Relaxed structures: MgAl2O4

In MgAl2O4, one Mg atom in 10 was replaced by Au or Bi. All runs used one cell of 70 atoms, in which the atoms and the lattice relaxed.

Au substituting for Mg in MgAl2O4 (Cmcm), 1 in 10, spin-polarized, relaxed in r2SCAN:
70
Lattice="6.9701 4.605 0.0007 6.9701 -4.605 -0.0007 0 -0.0014 -9.4325" pbc="T T T"
Al 6.969 -1.273 -8.806
Al 9.765 -1.273 -8.806
Al 4.211 -1.214 -8.755
Al 5.553 3.391 -8.754
Al 8.367 3.371 -8.749
O 5.581 -2.491 -8.416
O 8.367 -2.484 -8.42
O 4.184 2.114 -8.416
O 6.915 2.165 -8.449
O 9.819 2.165 -8.449
Au 8.367 0.926 -7.183
Mg 6.973 -3.573 -7.075
O 6.878 -0.565 -7.08
O 9.857 -0.565 -7.08
O 1.397 -0.441 -7.085
O 4.194 -0.425 -7.08
O 12.541 -0.425 -7.08
Mg 2.792 1.032 -7.074
Mg 5.573 1.053 -7.046
Mg 11.162 1.053 -7.046
O 5.586 -2.483 -5.741
O 8.367 -2.487 -5.747
O 4.179 2.122 -5.74
O 6.901 2.175 -5.708
O 9.834 2.175 -5.708
Al 6.978 -1.263 -5.359
Al 9.757 -1.263 -5.359
Al 4.209 -1.208 -5.397
Al 8.367 3.34 -5.435
Al 5.556 3.397 -5.396
O 6.968 -4.593 -4.711
O 2.796 0.012 -4.711
O 5.588 0.004 -4.724
O 8.367 -0.04 -4.653
O 11.146 0.004 -4.724
Al 5.583 -3.361 -4.017
Al 8.367 -3.386 -4.025
Al 4.181 1.244 -4.017
Al 6.962 1.252 -4.03
Al 9.772 1.252 -4.03
O 4.208 -2.111 -3.664
O 6.977 -2.132 -3.669
O 9.758 -2.132 -3.669
O 5.556 2.494 -3.663
O 8.367 2.479 -3.694
Mg 2.797 -1.022 -2.376
Mg 5.576 -1.027 -2.363
Mg 8.367 -0.993 -2.364
Mg 11.159 -1.027 -2.363
O 1.397 0.428 -2.365
O 4.187 0.439 -2.364
O 12.547 0.439 -2.364
O 6.955 0.455 -2.377
O 9.78 0.455 -2.377
Mg 6.967 3.583 -2.375
O 4.199 -2.117 -1.055
O 6.969 -2.142 -1.061
O 9.766 -2.142 -1.061
O 5.565 2.488 -1.054
O 8.367 2.477 -1.041
Al 5.578 -3.369 -0.708
Al 8.367 -3.381 -0.713
Al 4.187 1.236 -0.707
Al 6.962 1.246 -0.723
Al 9.772 1.246 -0.723
O 8.367 -0.06 -0.137
O 6.971 -4.599 -0.016
O 2.794 0.006 -0.015
O 5.593 -0.007 -0.02
O 11.142 -0.007 -0.02

Au substituting for Mg in MgAl2O4 (Cmcm), 1 in 10, spin-polarized, relaxed in PBEsol:
70
Lattice="6.9888 4.6155 0.0006 6.9888 -4.6155 -0.0006 0 -0.0012 -9.4428" pbc="T T T"
Al 6.989 -1.274 -8.816
Al 9.79 -1.274 -8.816
Al 4.225 -1.215 -8.763
Al 5.566 3.4 -8.762
Al 8.39 3.377 -8.758
O 6.936 2.162 -8.455
O 9.844 2.162 -8.455
O 5.596 -2.5 -8.422
O 8.39 -2.492 -8.427
O 4.195 2.116 -8.421
Au 8.39 0.926 -7.214
Mg 6.99 -3.582 -7.081
O 6.897 -0.565 -7.086
O 9.883 -0.565 -7.086
O 1.401 -0.441 -7.093
O 4.207 -0.426 -7.087
O 12.572 -0.426 -7.087
Mg 2.801 1.033 -7.08
Mg 5.593 1.054 -7.048
Mg 11.186 1.054 -7.048
O 8.39 -2.496 -5.755
O 5.602 -2.491 -5.748
O 4.189 2.124 -5.748
O 6.917 2.174 -5.717
O 9.862 2.174 -5.717
Al 6.999 -1.264 -5.364
Al 9.781 -1.264 -5.364
Al 4.221 -1.209 -5.401
Al 8.39 3.339 -5.448
Al 5.57 3.406 -5.4
O 6.986 -4.604 -4.717
O 2.804 0.011 -4.717
O 5.604 0.006 -4.729
O 8.39 -0.04 -4.658
O 11.176 0.006 -4.729
Al 5.599 -3.368 -4.021
Al 8.39 -3.395 -4.031
Al 4.192 1.248 -4.021
Al 6.982 1.255 -4.037
Al 9.798 1.255 -4.037
O 4.22 -2.111 -3.665
O 6.996 -2.133 -3.67
O 9.783 -2.133 -3.67
O 5.571 2.505 -3.664
O 8.39 2.489 -3.698
Mg 2.805 -1.023 -2.38
Mg 5.591 -1.027 -2.365
Mg 8.39 -0.994 -2.367
Mg 11.188 -1.027 -2.365
O 1.401 0.428 -2.368
O 4.199 0.44 -2.365
O 12.581 0.44 -2.365
O 6.973 0.457 -2.382
O 9.807 0.457 -2.382
Mg 6.986 3.593 -2.379
O 4.209 -2.117 -1.054
O 6.987 -2.144 -1.064
O 9.793 -2.144 -1.064
O 5.582 2.498 -1.053
O 8.39 2.487 -1.043
Al 5.592 -3.376 -0.707
Al 8.39 -3.389 -0.712
Al 4.198 1.239 -0.706
Al 6.982 1.248 -0.725
Al 9.798 1.248 -0.725
O 8.39 -0.065 -0.152
O 6.989 -4.611 -0.013
O 2.802 0.005 -0.013
O 5.609 -0.006 -0.02
O 11.17 -0.006 -0.02

Au substituting for Mg in MgAl2O4 (Cmcm), 1 in 10, spin-polarized, relaxed in r2SCAN+D4:
70
Lattice="6.9525 4.5932 0.0006 6.9525 -4.5932 -0.0006 0 -0.0012 -9.4078" pbc="T T T"
Al 6.952 -1.268 -8.783
Al 9.74 -1.268 -8.783
Al 4.201 -1.209 -8.733
Al 5.539 3.384 -8.732
Al 8.346 3.361 -8.725
O 5.567 -2.485 -8.393
O 8.346 -2.479 -8.396
O 4.173 2.108 -8.393
O 6.896 2.159 -8.426
O 9.796 2.159 -8.426
Au 8.346 0.923 -7.151
Mg 6.955 -3.561 -7.058
O 6.858 -0.564 -7.062
O 9.834 -0.564 -7.062
O 1.394 -0.438 -7.066
O 4.183 -0.423 -7.062
O 12.509 -0.423 -7.062
Mg 2.785 1.032 -7.058
Mg 5.558 1.052 -7.033
Mg 11.134 1.052 -7.033
O 5.571 -2.479 -5.728
O 8.346 -2.481 -5.734
O 4.169 2.114 -5.727
O 6.884 2.168 -5.695
O 9.809 2.168 -5.695
Al 4.198 -1.204 -5.384
Al 8.346 3.335 -5.419
Al 5.541 3.389 -5.383
Al 6.959 -1.26 -5.345
Al 9.733 -1.26 -5.345
O 6.951 -4.582 -4.7
O 2.789 0.011 -4.699
O 5.575 0.003 -4.71
O 11.118 0.003 -4.71
O 8.346 -0.041 -4.639
Al 5.568 -3.354 -4.007
Al 8.346 -3.377 -4.014
Al 4.172 1.239 -4.007
Al 6.945 1.248 -4.019
Al 9.747 1.248 -4.019
O 4.197 -2.105 -3.653
O 6.959 -2.126 -3.658
O 9.734 -2.126 -3.658
O 5.543 2.488 -3.653
O 8.346 2.474 -3.682
Mg 2.79 -1.022 -2.369
Mg 5.562 -1.026 -2.357
Mg 8.346 -0.993 -2.358
Mg 11.131 -1.026 -2.357
O 1.394 0.425 -2.359
O 4.177 0.436 -2.358
O 12.516 0.436 -2.358
O 6.937 0.453 -2.369
O 9.755 0.453 -2.369
Mg 6.95 3.571 -2.368
O 4.189 -2.11 -1.055
O 6.952 -2.134 -1.061
O 9.74 -2.134 -1.061
O 5.551 2.484 -1.054
O 8.346 2.473 -1.04
Al 5.564 -3.361 -0.707
Al 8.346 -3.374 -0.71
Al 4.176 1.233 -0.706
Al 6.945 1.243 -0.72
Al 9.748 1.243 -0.72
O 8.346 -0.058 -0.132
O 6.953 -4.587 -0.016
O 2.787 0.006 -0.016
O 5.578 -0.005 -0.019
O 11.114 -0.005 -0.019

Bi substituting for Mg in MgAl2O4 (Cmcm), 1 in 10, relaxed in r2SCAN:
{"group": "Amm2", "cell": {"a": 9.46, "b": 14.054, "c": 9.264}, "sites": [["Al", "4c", 0.18, 0, 0.7684], ["Al", "4c", 0.3259, 0, 0.0341], ["Al", "8f", 0.1791, 0.2029, 0.7701], ["Al", "8f", 0.1839, 0.1008, 0.2598], ["Al", "8f", 0.3251, 0.1018, 0.5372], ["Al", "8f", 0.3258, 0.1998, 0.0352], ["Bi", "2a", 0, 0, 0.4994], ["Mg", "2b", 0.5, 0, 0.2972], ["Mg", "4d", 0, 0.0987, 0.0108], ["Mg", "4d", 0, 0.2065, 0.516], ["Mg", "4e", 0.5, 0.1008, 0.7904], ["Mg", "4e", 0.5, 0.2003, 0.2892], ["O", "2a", 0, 0, 0.8497], ["O", "2b", 0.5, 0, 0.9464], ["O", "4c", 0.1423, 0, 0.1297], ["O", "4c", 0.2669, 0, 0.3902], ["O", "4c", 0.359, 0, 0.6687], ["O", "4d", 0, 0.1109, 0.3319], ["O", "4d", 0, 0.1997, 0.8546], ["O", "4e", 0.5, 0.1025, 0.4513], ["O", "4e", 0.5, 0.2001, 0.9473], ["O", "8f", 0.1432, 0.1997, 0.1286], ["O", "8f", 0.148, 0.1078, 0.6404], ["O", "8f", 0.2509, 0.1995, 0.3996], ["O", "8f", 0.2525, 0.0996, 0.9019], ["O", "8f", 0.3622, 0.1004, 0.1671], ["O", "8f", 0.363, 0.2024, 0.6708]]}

Bi substituting for Mg in MgAl2O4 (Cmcm), 1 in 10, relaxed in PBEsol:
{"group": "Amm2", "cell": {"a": 9.478, "b": 14.129, "c": 9.294}, "sites": [["Al", "4c", 0.1827, 0, 0.7709], ["Al", "4c", 0.3248, 0, 0.0351], ["Al", "8f", 0.1793, 0.202, 0.7683], ["Al", "8f", 0.1816, 0.1014, 0.2601], ["Al", "8f", 0.325, 0.1998, 0.035], ["Al", "8f", 0.3263, 0.1019, 0.5371], ["Bi", "2a", 0, 0, 0.5077], ["Mg", "2b", 0.5, 0, 0.2903], ["Mg", "4d", 0, 0.0981, 0.0084], ["Mg", "4d", 0, 0.2079, 0.5116], ["Mg", "4e", 0.5, 0.1003, 0.7923], ["Mg", "4e", 0.5, 0.2006, 0.2901], ["O", "2a", 0, 0, 0.8475], ["O", "2b", 0.5, 0, 0.9486], ["O", "4c", 0.1411, 0, 0.1293], ["O", "4c", 0.2471, 0, 0.3993], ["O", "4c", 0.3607, 0, 0.6692], ["O", "4d", 0, 0.1104, 0.3365], ["O", "4d", 0, 0.1982, 0.8513], ["O", "4e", 0.5, 0.1, 0.4478], ["O", "4e", 0.5, 0.2, 0.9484], ["O", "8f", 0.1424, 0.2001, 0.128], ["O", "8f", 0.1484, 0.1051, 0.6367], ["O", "8f", 0.2509, 0.1999, 0.3995], ["O", "8f", 0.2521, 0.0995, 0.9014], ["O", "8f", 0.3612, 0.0996, 0.1696], ["O", "8f", 0.3626, 0.2018, 0.6707]]}

Bi substituting for Mg in MgAl2O4 (Cmcm), 1 in 10, relaxed in r2SCAN+D4:
{"group": "Amm2", "cell": {"a": 9.436, "b": 14.018, "c": 9.239}, "sites": [["Al", "4c", 0.18, 0, 0.7684], ["Al", "4c", 0.3259, 0, 0.034], ["Al", "8f", 0.1791, 0.203, 0.7702], ["Al", "8f", 0.1839, 0.1008, 0.2599], ["Al", "8f", 0.3251, 0.1018, 0.5371], ["Al", "8f", 0.3258, 0.1998, 0.0351], ["Bi", "2a", 0, 0, 0.4995], ["Mg", "2b", 0.5, 0, 0.2968], ["Mg", "4d", 0, 0.0987, 0.0111], ["Mg", "4d", 0, 0.2064, 0.5162], ["Mg", "4e", 0.5, 0.1008, 0.7901], ["Mg", "4e", 0.5, 0.2003, 0.289], ["O", "2a", 0, 0, 0.8498], ["O", "2b", 0.5, 0, 0.9462], ["O", "4c", 0.1421, 0, 0.1296], ["O", "4c", 0.267, 0, 0.3902], ["O", "4c", 0.3592, 0, 0.6688], ["O", "4d", 0, 0.111, 0.3318], ["O", "4d", 0, 0.1996, 0.8548], ["O", "4e", 0.5, 0.1025, 0.4512], ["O", "4e", 0.5, 0.2001, 0.9472], ["O", "8f", 0.1431, 0.1997, 0.1284], ["O", "8f", 0.1478, 0.1079, 0.6402], ["O", "8f", 0.2509, 0.1994, 0.3996], ["O", "8f", 0.2524, 0.0997, 0.9019], ["O", "8f", 0.3624, 0.1004, 0.1673], ["O", "8f", 0.3631, 0.2024, 0.671]]}
